Computed properties of LuInCr2O8 (P-3m1)

LuInCr2O8 was built from ScInW2O8 (P-3m1) by replacing W by Cr, then replacing Sc by Lu.

We optimised the atoms and lattice with plane-wave PBEsol in VASP, keeping the symmetry. We then ran the hybrid HSE06 (VASP) and LDA+U (GPAW; U = 3.7 eV on Cr 3d) on the result. For comparison we relaxed it with the machine-learned potential SevenNet-l3i5.

Computing times, on virtual CPUs of a shared Intel Xeon server
Method | k-points | One run
PBEsol (VASP) | 5×5×4 | not given
LDA+U (GPAW) | 5×5×4 | 4.7 min on 2 CPUs
r2SCAN (VASP) | 5×5×4 | not given
MS-PBEl (VASP) | 5×5×4 | not given
DSH (VASP) | 3×3×2 | not given
HSE06 (VASP) | 3×3×3 | not given
SevenNet-l3i5 | n/a | under 1 s on 1 CPU
One run is the wall time to compute the 12-atom cell from scratch, at fixed geometry with those k-points, plus any analysis of its bands, orbitals and charges, which differs between methods. One run of DSH (VASP) leaves out the run for its permittivity. Semilocal runs correct the energies, forces and stresses of HSE06 (VASP) for a coarse k-mesh, and a single run's time leaves them out.

A machine-learned potential finds that this structure, once disturbed, distorts and gains at least 5 meV per atom. The properties listed below are for a state with no moment on Cr. The HSE06 k-mesh is coarse, which can put its gap about 0.05 eV off. A review of the runs doubts the bulk modulus from PBEsol (VASP), as the pseudopotential, basis or grid may have caused an error.

The crystal is trigonal (P-3m1). Its primitive cell in extended XYZ format, in Å:
12
Lattice="5.6646 0 0 -2.8323 4.9057 0 0 0 7.2115" pbc="T T T"
O 0 3.27 3.503
O 2.832 1.635 3.709
O -1.366 4.059 1.372
O 4.199 0.846 5.84
O 0 1.693 1.372
O 2.832 3.213 5.84
O 1.366 4.059 1.372
O 1.466 0.846 5.84
Lu 0 0 0
In 0 0 3.606
Cr 0 3.27 1.898
Cr 2.832 1.635 5.313

Property | Method and value
Band gap (eV) | PBEsol gives 1.60, HSE06 gives 2.27, LDA+U gives 1.79
Formation energy (eV/atom) | PBEsol gives −2.106
Volume per atom (Å³) | PBEsol gives 16.70, SevenNet-l3i5 gives 18.08
Bulk modulus (GPa) | PBEsol gives 39
Harmonic-mean electron mass (m_e) | PBEsol gives 1.240, HSE06 gives 1.217
Harmonic-mean hole mass (m_e) | PBEsol gives 1.44, HSE06 gives 1.57
Long-wavelength refractive index | PBEsol gives 2.15

In PBEsol the gap is direct; the valence edge is mainly In s and O p; the conduction edge is mainly Cr d. The hybrid DSH in the program VASP disagrees on the band gap, giving 2.96 eV.

At 0 K, PBEsol finds it unstable, with imaginary vibration at the zone centre (down to 28i cm⁻¹).